Relaxed structures: Ag2HgSnSe4

In Ag2HgSnSe4, one Ag atom in 8 was replaced by Mo, In or Sb. All runs used one cell of 32 atoms, in which the atoms and the lattice relaxed.

Ag2HgSnSe4 (Pmn21), relaxed in r2SCAN+D3(BJ):
{"group": "Pmn2_1", "cell": {"a": 8.394, "b": 7.453, "c": 7.073}, "sites": [["Ag", "4b", 0.2443, 0.8218, 0.9994], ["Hg", "2a", 0, 0.649, 0.4716], ["Se", "2a", 0, 0.3176, 0.3421], ["Se", "2a", 0, 0.6514, 0.8546], ["Se", "4b", 0.2444, 0.1573, 0.8667], ["Sn", "2a", 0, 0.3322, 0.9804]]}

Mo substituting for Ag in Ag2HgSnSe4 (Pmn21), 1 in 8, spin-polarized, relaxed in r2SCAN:
32
Lattice="-0.017 -7.5489 6.8683 -0.1683 7.8209 7.1517 -8.5601 0.2224 7.1218" pbc="T T T"
Ag -1.776 1.48 3.357
Hg -0.57 -3.044 3.897
Se -2.24 -1.113 4.214
Hg -4.802 2.15 6.708
Ag -2.308 -0.818 6.835
Sn -0.236 2.742 7.115
Ag -6.459 -1.458 7.284
Se -4.101 -2.382 7.976
Se -0.087 -1.799 8.026
Se -2.281 1.53 7.986
Se -6.5 1.069 8.244
Se -0.276 5.049 8.197
Sn -4.687 -2.315 10.598
Ag -1.988 1.519 10.617
Sn -4.571 5.415 10.707
Hg -0.312 -2.131 10.836
Ag -6.266 1.676 10.802
Se -3.944 -4.808 11.271
Se -2.528 -0.958 11.448
Se -4.137 3.023 11.484
Se -8.445 3.03 11.678
Se -8.232 -5.058 11.75
Se -6.467 6.756 11.776
Se -6.791 -0.657 12.068
Ag -2.439 -1.366 14.046
Hg -3.862 3.085 14.211
Mo -6.696 -0.595 14.386
Sn -8.519 -4.753 14.464
Se -2.22 1.204 14.853
Se -4.846 -2.159 14.956
Se -6.558 1.771 15.033
Ag -6.266 1.67 17.661

Mo substituting for Ag in Ag2HgSnSe4 (Pmn21), 1 in 8, spin-polarized, relaxed in PBEsol:
32
Lattice="-0.0404 -7.4223 6.8981 -0.1344 7.5676 7.0491 -8.5082 0.125 7.0791" pbc="T T T"
Ag -2.046 1.365 3.426
Hg -0.357 -2.907 3.705
Se -2.206 -1.146 4.287
Ag -2.212 -0.943 6.861
Hg -4.601 2.374 6.945
Sn -0.187 2.617 7.072
Ag -6.353 -1.385 7.241
Sn -0.068 -4.873 7.29
Se -2.118 -6.503 7.805
Se -4.077 -2.388 7.915
Se -2.24 1.39 7.987
Se -0.199 5.002 8.051
Se -6.479 1.076 8.153
Sn -4.606 -2.285 10.531
Ag -1.999 1.464 10.583
Sn -4.47 5.11 10.629
Ag -6.379 1.476 10.697
Hg -0.237 -2.282 10.76
Se -4.107 -4.769 11.33
Se -2.411 -1.019 11.368
Se -4.199 2.666 11.386
Se -8.52 2.686 11.565
Se -8.223 -5.068 11.703
Se -6.415 6.44 11.665
Se -6.72 -0.857 11.965
Ag -2.382 -1.37 13.924
Hg -4.02 2.781 14.042
Mo -6.569 -0.819 14.288
Se -4.68 -2.287 14.845
Se -6.457 1.505 14.973
Se -8.522 -1.788 15.053
Ag -6.268 1.404 17.568

Mo substituting for Ag in Ag2HgSnSe4 (Pmn21), 1 in 8, spin-polarized, relaxed in r2SCAN+D3(BJ):
32
Lattice="-0.0113 -7.5136 6.833 -0.1903 7.7436 7.07 -8.4098 0.2171 7.0738" pbc="T T T"
Ag -1.656 1.493 3.283
Hg -0.555 -2.976 3.944
Se -2.243 -1.062 4.126
Ag -2.286 -0.764 6.706
Hg -4.72 2.132 6.661
Ag -6.313 -1.505 7.148
Sn -0.235 2.725 7.06
Se -3.984 -2.376 7.919
Se -0.151 -1.825 7.959
Se -2.248 1.508 7.964
Se -0.282 5.012 8.146
Se -6.398 0.999 8.167
Sn -4.745 -2.36 10.481
Ag -1.827 1.455 10.559
Sn -4.569 5.336 10.601
Ag -6.055 1.573 10.685
Hg -0.496 -2.196 10.76
Se -3.766 -4.733 11.245
Se -2.635 -0.931 11.37
Se -4.011 2.983 11.379
Se -8.21 3.022 11.591
Se -6.465 6.694 11.616
Se -7.995 -4.96 11.734
Se -6.755 -0.655 11.972
Ag -2.444 -1.457 13.933
Hg -3.862 3 14.096
Mo -6.611 -0.626 14.286
Sn -8.364 -4.735 14.439
Se -2.21 1.123 14.698
Se -4.828 -2.268 14.827
Se -6.435 1.735 14.948
Ag -6.066 1.628 17.563

In substituting for Ag in Ag2HgSnSe4 (Pmn21), 1 in 8, relaxed in r2SCAN:
32
Lattice="-0.0791 -7.6122 6.9304 0.1348 7.6795 6.9997 -8.5518 -0.0901 6.9312" pbc="T T T"
Ag -1.912 1.402 3.444
Hg -0.662 -3.199 3.928
Se -2.291 -1.247 4.353
Hg -4.711 2.466 6.947
Ag -6.582 -1.482 7.042
Ag -2.096 -1.089 7.047
Sn -0.06 2.629 7.014
Sn -0.333 -5.18 7.456
Se -2.167 1.438 7.81
Se -4.231 -2.402 7.986
Se -6.506 0.983 8.026
Ag -1.924 1.422 10.423
Sn -4.178 -2.509 10.561
Ag -6.146 1.288 10.632
Sn -4.256 5.125 10.589
Se -4.224 -4.962 11.291
Se -2.145 -1.161 11.323
Se -6.317 -1.307 11.36
Se -8.405 2.559 11.381
Se -4.083 2.733 11.419
Se -6.257 6.461 11.409
Ag -1.978 -1.617 13.883
In -6.278 -1.07 13.989
Hg -3.778 2.834 14.15
Se -8.386 -2.339 14.672
Se -6.335 1.455 14.699
Se -4.304 -2.583 14.902
Se -2.386 0.807 14.907
Se -8.428 4.807 15.085
Hg -8.482 -2.506 17.311
Ag -6.173 1.354 17.323
Se -8.33 2.131 18.667

In substituting for Ag in Ag2HgSnSe4 (Pmn21), 1 in 8, relaxed in PBEsol:
32
Lattice="-0.0155 -7.4263 6.9354 0.0219 7.4787 6.9903 -8.5691 0.0044 6.959" pbc="T T T"
Ag -2.097 1.353 3.551
Hg -0.213 -2.813 3.738
Se -2.178 -1.169 4.383
Ag -2.167 -1.207 6.988
Ag -6.528 -1.336 7.058
Hg -4.473 2.475 7.073
Sn -0.09 2.522 7.05
Sn -0.06 -5.031 7.203
Se -2.264 -6.444 7.936
Se -0.007 -2.293 7.947
Se -2.181 1.27 7.866
Se -4.295 -2.326 7.998
Se -6.427 1.063 8.044
Se -0.019 4.904 8
Ag -2.067 1.438 10.448
Sn -4.218 -2.465 10.596
Ag -6.362 1.305 10.634
Sn -4.302 5.036 10.647
Se -4.272 -4.918 11.353
Se -6.449 -1.241 11.372
Se -2.183 -1.063 11.351
Se -8.539 2.484 11.426
Se -4.217 2.57 11.372
Se -6.355 6.365 11.459
Ag -2.101 -1.356 13.909
In -6.451 -1.142 14.023
Hg -3.958 2.751 14.023
Se -6.377 1.391 14.743
Se -4.304 -2.393 14.917
Ag -6.295 1.329 17.324
Hg -8.545 -2.386 17.624
Se -8.439 2.244 18.458

In substituting for Ag in Ag2HgSnSe4 (Pmn21), 1 in 8, relaxed in r2SCAN+D3(BJ):
32
Lattice="-0.0755 -7.5713 6.8917 0.125 7.6206 6.9412 -8.4367 -0.0924 6.8864" pbc="T T T"
Ag -1.856 1.355 3.412
Hg -0.601 -3.184 3.97
Se -2.228 -1.235 4.351
Ag -6.498 -1.475 6.932
Hg -4.806 2.508 6.925
Ag -2.005 -1.081 7.042
Sn -0.102 2.613 6.961
Sn -0.441 -5.186 7.445
Se -2.204 1.431 7.727
Se -4.165 -2.366 7.925
Se -6.508 0.948 7.996
Ag -1.847 1.417 10.297
Sn -4.136 -2.514 10.487
Sn -4.182 5.084 10.494
Ag -6.049 1.242 10.577
Se -2.128 -1.129 11.238
Se -4.135 -4.938 11.266
Se -6.282 -1.332 11.278
Se -8.282 2.553 11.297
Se -4.008 2.698 11.32
Se -6.175 6.434 11.281
Ag -1.83 -1.604 13.762
In -6.162 -1.07 13.896
Hg -3.775 2.822 14.029
Se -8.229 -2.41 14.554
Se -6.272 1.439 14.591
Se -4.183 -2.588 14.774
Se -2.49 0.735 14.827
Se -8.266 4.747 15.03
Hg -8.395 -2.495 17.177
Ag -6.052 1.365 17.19
Se -8.204 2.068 18.58

Sb substituting for Ag in Ag2HgSnSe4 (Pmn21), 1 in 8, relaxed in r2SCAN:
32
Lattice="-0.0174 -7.4566 7.288 0.0512 7.3754 7.2046 -8.4371 -0.0794 7.2263" pbc="T T T"
Ag -2.111 1.035 3.712
Hg -0.06 -2.66 3.774
Se -2.02 -1.305 4.88
Se -0.047 2.309 4.866
Hg -4.342 2.834 7.157
Ag -6.522 -1.374 7.367
Sn -0.103 2.509 7.424
Ag -2.068 -1.224 7.514
Se -6.254 1.173 8.238
Se -2.222 1.345 8.255
Se -0.205 4.913 8.26
Se -1.938 -6.436 8.362
Se -4.264 -2.462 8.38
Se -0.113 -2.755 8.557
Sn -3.824 4.606 10.772
Sn -3.975 -2.625 10.914
Ag -2.033 1.281 10.896
Ag -6.301 1.385 10.862
Se -6.132 -1.303 11.452
Se -1.947 -1.31 11.742
Se -4.231 -5 11.793
Se -5.847 5.998 11.983
Se -4.154 2.288 12.062
Sb -6.935 -1.104 14.118
Ag -2.448 -1.426 14.312
Hg -3.75 2.549 14.594
Sn -8.392 -5.15 14.674
Se -4.814 -2.1 15.263
Se -6.408 1.219 15.519
Ag -6.272 0.836 18.122
Hg -7.993 -2.736 18.605
Se -8.279 2.18 19.298

Sb substituting for Ag in Ag2HgSnSe4 (Pmn21), 1 in 8, relaxed in PBEsol:
32
Lattice="-0.0112 -7.3477 7.146 0.0395 7.3154 7.1129 -8.3685 -0.0447 7.1128" pbc="T T T"
Ag -2.072 1.108 3.634
Hg -0.1 -2.667 3.682
Se -0.013 2.283 4.742
Se -1.989 -1.222 4.76
Hg -4.284 2.839 7.116
Ag -6.436 -1.318 7.324
Ag -2.008 -1.161 7.344
Sn -0.092 2.521 7.307
Se -6.212 1.182 8.137
Se -0.228 4.942 8.115
Se -1.978 -6.368 8.201
Se -4.184 -2.367 8.179
Se -2.203 1.331 8.151
Se -0.122 -2.652 8.398
Sn -3.829 4.627 10.606
Sn -3.925 -2.573 10.725
Ag -6.237 1.34 10.728
Ag -1.99 1.33 10.737
Se -6.12 -1.283 11.212
Se -4.176 -4.948 11.631
Se -1.932 -1.209 11.594
Se -4.114 2.28 11.832
Se -5.826 5.974 11.864
Sb -6.923 -0.998 13.843
Ag -2.468 -1.418 14.116
Sn -8.352 -5.04 14.417
Hg -3.832 2.534 14.383
Se -4.793 -2.017 15.067
Se -6.314 1.286 15.308
Ag -6.159 0.883 17.853
Hg -7.977 -2.596 18.282
Se -8.181 2.182 18.938

Sb substituting for Ag in Ag2HgSnSe4 (Pmn21), 1 in 8, relaxed in r2SCAN+D3(BJ):
32
Lattice="0.001 -7.3838 7.2424 0.0439 7.2795 7.135 -8.3552 -0.0763 7.1624" pbc="T T T"
Ag -2.212 0.977 3.643
Se -0.148 2.238 4.829
Se -1.927 -1.305 4.853
Hg -4.275 2.815 7.089
Ag -6.506 -1.351 7.224
Sn -0.121 2.483 7.377
Ag -2.085 -1.226 7.459
Se -6.188 1.152 8.16
Se -2.224 1.319 8.215
Se -0.23 4.882 8.19
Se -1.921 -6.401 8.278
Se -4.275 -2.416 8.334
Se -0.149 -2.743 8.555
Sn -3.664 4.497 10.639
Ag -6.304 1.474 10.742
Sn -3.862 -2.592 10.846
Ag -2.026 1.175 10.846
Hg -8.24 -2.63 10.905
Hg -7.706 4.533 11.193
Se -5.972 -1.197 11.398
Se -4.247 -4.952 11.698
Se -1.803 -1.36 11.667
Se -5.678 5.928 11.848
Se -4.132 2.241 11.967
Sb -6.908 -1.103 14.009
Ag -2.502 -1.463 14.161
Hg -3.684 2.542 14.485
Sn -8.295 -5.096 14.56
Se -4.804 -2.095 15.203
Se -6.344 1.192 15.372
Ag -6.303 0.771 17.949
Se -8.22 2.18 19.126
